Relaxed structures: Ga5N2PAs2

In Ga5N2PAs2, one As atom in 8 (site 2 of 2) was replaced by Si, S or Te. All runs used one cell of 40 atoms, in which the atoms and the lattice relaxed.

Ga5N2PAs2 (R3m), relaxed in r2SCAN+rVV10+SOC:
{"group": "R3m", "cell": {"a": 3.648, "c": 44.971}, "sites": [["As", "3a", 0, 0, 0.4563], ["As", "3a", 0, 0, 0.6424], ["Ga", "3a", 0, 0, 0.2006], ["Ga", "3a", 0, 0, 0.4027], ["Ga", "3a", 0, 0, 0.5883], ["Ga", "3a", 0, 0, 0.8125], ["Ga", "3a", 0, 0, 0.9981], ["N", "3a", 0, 0, 0.2435], ["N", "3a", 0, 0, 0.8556], ["P", "3a", 0, 0, 0.0498]]}

Si substituting for As (site 2 of 2) in Ga5N2PAs2 (R3m), 1 in 8, relaxed in r2SCAN:
{"group": "R3m", "cell": {"a": 7.287, "c": 45.321}, "sites": [["As", "3a", 0, 0, 0.5435], ["As", "9b", 0.0007, 0.5004, 0.5439], ["As", "9b", 0.0036, 0.5018, 0.3576], ["Ga", "3a", 0, 0, 0.0023], ["Ga", "3a", 0, 0, 0.1877], ["Ga", "3a", 0, 0, 0.4105], ["Ga", "3a", 0, 0, 0.5967], ["Ga", "3a", 0, 0, 0.7992], ["Ga", "9b", 0.0006, 0.5003, 0.5973], ["Ga", "9b", 0.0007, 0.5004, 0.7994], ["Ga", "9b", 0.0086, 0.5043, 0.0013], ["Ga", "9b", 0.167, 0.3339, 0.5206], ["Ga", "9b", 0.1681, 0.3362, 0.7452], ["N", "3a", 0, 0, 0.145], ["N", "3a", 0, 0, 0.7566], ["N", "9b", 0.0043, 0.5021, 0.7569], ["N", "9b", 0.1668, 0.3336, 0.4778], ["P", "3a", 0, 0, 0.9506], ["P", "9b", 0.1673, 0.3346, 0.2833], ["Si", "3a", 0, 0, 0.358]]}

Si substituting for As (site 2 of 2) in Ga5N2PAs2 (R3m), 1 in 8, relaxed in PBEsol:
{"group": "R3m", "cell": {"a": 7.262, "c": 45.377}, "sites": [["As", "3a", 0, 0, 0.4564], ["As", "9b", 0.1671, 0.3341, 0.7893], ["As", "9b", 0.169, 0.338, 0.9756], ["Ga", "3a", 0, 0, 0.2008], ["Ga", "3a", 0, 0, 0.4033], ["Ga", "3a", 0, 0, 0.5892], ["Ga", "3a", 0, 0, 0.8125], ["Ga", "3a", 0, 0, 0.9976], ["Ga", "9b", 0.0007, 0.5003, 0.813], ["Ga", "9b", 0.0023, 0.5012, 0.5881], ["Ga", "9b", 0.1671, 0.3341, 0.5339], ["Ga", "9b", 0.1671, 0.3341, 0.736], ["Ga", "9b", 0.1718, 0.3436, 0.3321], ["N", "3a", 0, 0, 0.2435], ["N", "3a", 0, 0, 0.8552], ["N", "9b", 0.0004, 0.5002, 0.8557], ["N", "9b", 0.1685, 0.337, 0.5765], ["P", "3a", 0, 0, 0.0491], ["P", "9b", 0.0013, 0.5007, 0.0499], ["Si", "3a", 0, 0, 0.6415]]}

Si substituting for As (site 2 of 2) in Ga5N2PAs2 (R3m), 1 in 8, relaxed in r2SCAN+rVV10+SOC:
{"group": "R3m", "cell": {"a": 7.259, "c": 45.215}, "sites": [["As", "3a", 0, 0, 0.4565], ["As", "9b", 0.167, 0.3341, 0.7894], ["As", "9b", 0.1686, 0.3372, 0.9757], ["Ga", "3a", 0, 0, 0.2008], ["Ga", "3a", 0, 0, 0.4034], ["Ga", "3a", 0, 0, 0.5894], ["Ga", "3a", 0, 0, 0.8123], ["Ga", "3a", 0, 0, 0.9977], ["Ga", "9b", 0.0007, 0.5003, 0.8128], ["Ga", "9b", 0.0026, 0.5013, 0.5881], ["Ga", "9b", 0.167, 0.334, 0.7361], ["Ga", "9b", 0.167, 0.3341, 0.5339], ["Ga", "9b", 0.1711, 0.3422, 0.3321], ["N", "3a", 0, 0, 0.2434], ["N", "3a", 0, 0, 0.8551], ["N", "9b", 0.0004, 0.5002, 0.8556], ["N", "9b", 0.1687, 0.3374, 0.5765], ["P", "3a", 0, 0, 0.0493], ["P", "9b", 0.0014, 0.5007, 0.05], ["Si", "3a", 0, 0, 0.6418]]}

S substituting for As (site 2 of 2) in Ga5N2PAs2 (R3m), 1 in 8, relaxed in r2SCAN:
{"group": "R3m", "cell": {"a": 7.317, "c": 45.015}, "sites": [["As", "3a", 0, 0, 0.9557], ["As", "9b", 0.0007, 0.5003, 0.9568], ["As", "9b", 0.0042, 0.5021, 0.1422], ["Ga", "3a", 0, 0, 0.0864], ["Ga", "3a", 0, 0, 0.3129], ["Ga", "3a", 0, 0, 0.4991], ["Ga", "3a", 0, 0, 0.7002], ["Ga", "3a", 0, 0, 0.9021], ["Ga", "9b", 0.0008, 0.5004, 0.7005], ["Ga", "9b", 0.0034, 0.5017, 0.4981], ["Ga", "9b", 0.1667, 0.3335, 0.2368], ["Ga", "9b", 0.1674, 0.3348, 0.6456], ["Ga", "9b", 0.1679, 0.3358, 0.4209], ["N", "3a", 0, 0, 0.3561], ["N", "3a", 0, 0, 0.7434], ["N", "9b", 0.0042, 0.5021, 0.7439], ["N", "9b", 0.1672, 0.3345, 0.6888], ["P", "3a", 0, 0, 0.5506], ["P", "9b", 0.1683, 0.3366, 0.8831], ["S", "3a", 0, 0, 0.1434]]}

S substituting for As (site 2 of 2) in Ga5N2PAs2 (R3m), 1 in 8, relaxed in PBEsol:
{"group": "R3m", "cell": {"a": 7.296, "c": 45.026}, "sites": [["As", "3a", 0, 0, 0.9554], ["As", "9b", 0.0008, 0.5004, 0.9568], ["As", "9b", 0.0049, 0.5025, 0.142], ["Ga", "3a", 0, 0, 0.0865], ["Ga", "3a", 0, 0, 0.3131], ["Ga", "3a", 0, 0, 0.4994], ["Ga", "3a", 0, 0, 0.7001], ["Ga", "3a", 0, 0, 0.9018], ["Ga", "9b", 0.0002, 0.5001, 0.9036], ["Ga", "9b", 0.001, 0.5005, 0.7005], ["Ga", "9b", 0.003, 0.5015, 0.4981], ["Ga", "9b", 0.1677, 0.3354, 0.6457], ["Ga", "9b", 0.1677, 0.3354, 0.4207], ["N", "3a", 0, 0, 0.3563], ["N", "3a", 0, 0, 0.7434], ["N", "9b", 0.0038, 0.5019, 0.744], ["N", "9b", 0.1674, 0.3348, 0.6889], ["P", "3a", 0, 0, 0.5507], ["P", "9b", 0.1686, 0.3372, 0.883], ["S", "3a", 0, 0, 0.1432]]}

S substituting for As (site 2 of 2) in Ga5N2PAs2 (R3m), 1 in 8, relaxed in r2SCAN+rVV10+SOC:
{"group": "R3m", "cell": {"a": 7.29, "c": 44.893}, "sites": [["As", "3a", 0, 0, 0.4556], ["As", "9b", 0.0007, 0.5004, 0.4568], ["As", "9b", 0.0043, 0.5022, 0.6421], ["Ga", "3a", 0, 0, 0.2001], ["Ga", "3a", 0, 0, 0.402], ["Ga", "3a", 0, 0, 0.5865], ["Ga", "3a", 0, 0, 0.813], ["Ga", "3a", 0, 0, 0.9991], ["Ga", "9b", 0.0009, 0.5005, 0.2005], ["Ga", "9b", 0.0032, 0.5016, 0.9981], ["Ga", "9b", 0.1667, 0.3334, 0.7369], ["Ga", "9b", 0.1675, 0.335, 0.1457], ["Ga", "9b", 0.1678, 0.3356, 0.9208], ["N", "3a", 0, 0, 0.2434], ["N", "3a", 0, 0, 0.8563], ["N", "9b", 0.0041, 0.5021, 0.244], ["N", "9b", 0.1673, 0.3346, 0.1889], ["P", "3a", 0, 0, 0.0506], ["P", "9b", 0.1684, 0.3368, 0.383], ["S", "3a", 0, 0, 0.6432]]}

S substituting for As (site 2 of 2) in Ga5N2PAs2 (R3m), 1 in 8, relaxed in HSE06:
{"group": "R3m", "cell": {"a": 7.318, "c": 45.164}, "sites": [["As", "3a", 0, 0, 0.4558], ["As", "9b", 0.0007, 0.5003, 0.4569], ["As", "9b", 0.0043, 0.5021, 0.6421], ["Ga", "3a", 0, 0, 0.2002], ["Ga", "3a", 0, 0, 0.4021], ["Ga", "3a", 0, 0, 0.5862], ["Ga", "3a", 0, 0, 0.8131], ["Ga", "3a", 0, 0, 0.9991], ["Ga", "9b", 0.0007, 0.5004, 0.2005], ["Ga", "9b", 0.003, 0.5015, 0.9981], ["Ga", "9b", 0.1667, 0.3334, 0.7369], ["Ga", "9b", 0.1674, 0.3349, 0.1458], ["Ga", "9b", 0.1679, 0.3358, 0.9207], ["N", "3a", 0, 0, 0.2433], ["N", "3a", 0, 0, 0.8561], ["N", "9b", 0.0042, 0.5021, 0.2438], ["N", "9b", 0.1672, 0.3344, 0.1888], ["P", "3a", 0, 0, 0.0506], ["P", "9b", 0.1683, 0.3367, 0.3831], ["S", "3a", 0, 0, 0.6434]]}

Te substituting for As (site 2 of 2) in Ga5N2PAs2 (R3m), 1 in 8, relaxed in r2SCAN:
{"group": "R3m", "cell": {"a": 7.373, "c": 45.323}, "sites": [["As", "3a", 0, 0, 0.0424], ["As", "9b", 0.0006, 0.5003, 0.0434], ["As", "9b", 0.1681, 0.3362, 0.1909], ["Ga", "3a", 0, 0, 0.0953], ["Ga", "3a", 0, 0, 0.2999], ["Ga", "3a", 0, 0, 0.5013], ["Ga", "3a", 0, 0, 0.6882], ["Ga", "3a", 0, 0, 0.9169], ["Ga", "9b", 0.0021, 0.501, 0.0966], ["Ga", "9b", 0.0032, 0.5016, 0.9128], ["Ga", "9b", 0.0033, 0.5017, 0.3002], ["Ga", "9b", 0.1674, 0.3349, 0.0209], ["Ga", "9b", 0.1789, 0.3578, 0.8331], ["N", "3a", 0, 0, 0.2569], ["N", "3a", 0, 0, 0.6452], ["N", "9b", 0.167, 0.334, 0.5906], ["N", "9b", 0.1677, 0.3354, 0.9781], ["P", "3a", 0, 0, 0.4498], ["P", "9b", 0.1674, 0.3349, 0.782], ["Te", "3a", 0, 0, 0.8577]]}

Te substituting for As (site 2 of 2) in Ga5N2PAs2 (R3m), 1 in 8, relaxed in PBEsol:
{"group": "R3m", "cell": {"a": 7.349, "c": 45.34}, "sites": [["As", "3a", 0, 0, 0.9576], ["As", "9b", 0.0036, 0.5018, 0.1422], ["As", "9b", 0.167, 0.3339, 0.2898], ["Ga", "3a", 0, 0, 0.0832], ["Ga", "3a", 0, 0, 0.3119], ["Ga", "3a", 0, 0, 0.4989], ["Ga", "3a", 0, 0, 0.7001], ["Ga", "3a", 0, 0, 0.9047], ["Ga", "9b", 0.0017, 0.5008, 0.3126], ["Ga", "9b", 0.0253, 0.5126, 0.5002], ["Ga", "9b", 0.1676, 0.3353, 0.2367], ["Ga", "9b", 0.1681, 0.3362, 0.4204], ["Ga", "9b", 0.1682, 0.3363, 0.033], ["N", "3a", 0, 0, 0.3549], ["N", "3a", 0, 0, 0.7432], ["N", "9b", 0.0003, 0.5002, 0.7428], ["N", "9b", 0.0019, 0.5009, 0.3554], ["P", "3a", 0, 0, 0.5502], ["P", "9b", 0.0017, 0.5009, 0.5512], ["Te", "3a", 0, 0, 0.1423]]}

Te substituting for As (site 2 of 2) in Ga5N2PAs2 (R3m), 1 in 8, relaxed in r2SCAN+rVV10+SOC:
{"group": "R3m", "cell": {"a": 7.344, "c": 45.2}, "sites": [["As", "3a", 0, 0, 0.9576], ["As", "9b", 0.0029, 0.5014, 0.1423], ["As", "9b", 0.167, 0.334, 0.2899], ["Ga", "3a", 0, 0, 0.0831], ["Ga", "3a", 0, 0, 0.3118], ["Ga", "3a", 0, 0, 0.4987], ["Ga", "3a", 0, 0, 0.7001], ["Ga", "3a", 0, 0, 0.9047], ["Ga", "9b", 0.0016, 0.5008, 0.3125], ["Ga", "9b", 0.0246, 0.5123, 0.5002], ["Ga", "9b", 0.1677, 0.3355, 0.2367], ["Ga", "9b", 0.1681, 0.3363, 0.4204], ["Ga", "9b", 0.1683, 0.3366, 0.0331], ["N", "3a", 0, 0, 0.3549], ["N", "3a", 0, 0, 0.7432], ["N", "9b", 0.0004, 0.5002, 0.7428], ["N", "9b", 0.0019, 0.501, 0.3554], ["P", "3a", 0, 0, 0.5501], ["P", "9b", 0.0016, 0.5008, 0.5513], ["Te", "3a", 0, 0, 0.1422]]}

Te substituting for As (site 2 of 2) in Ga5N2PAs2 (R3m), 1 in 8, relaxed in HSE06:
{"group": "R3m", "cell": {"a": 7.372, "c": 45.463}, "sites": [["As", "3a", 0, 0, 0.4576], ["As", "9b", 0.0032, 0.5016, 0.6422], ["As", "9b", 0.167, 0.3339, 0.79], ["Ga", "3a", 0, 0, 0.2001], ["Ga", "3a", 0, 0, 0.4047], ["Ga", "3a", 0, 0, 0.5831], ["Ga", "3a", 0, 0, 0.812], ["Ga", "3a", 0, 0, 0.9988], ["Ga", "9b", 0.0015, 0.5008, 0.8126], ["Ga", "9b", 0.0246, 0.5123, 0.0001], ["Ga", "9b", 0.1676, 0.3352, 0.7368], ["Ga", "9b", 0.1683, 0.3365, 0.5331], ["Ga", "9b", 0.1683, 0.3367, 0.9204], ["N", "3a", 0, 0, 0.2431], ["N", "3a", 0, 0, 0.8549], ["N", "9b", 0.001, 0.5005, 0.2426], ["N", "9b", 0.0019, 0.501, 0.8553], ["P", "3a", 0, 0, 0.0502], ["P", "9b", 0.0016, 0.5008, 0.0512], ["Te", "3a", 0, 0, 0.6423]]}
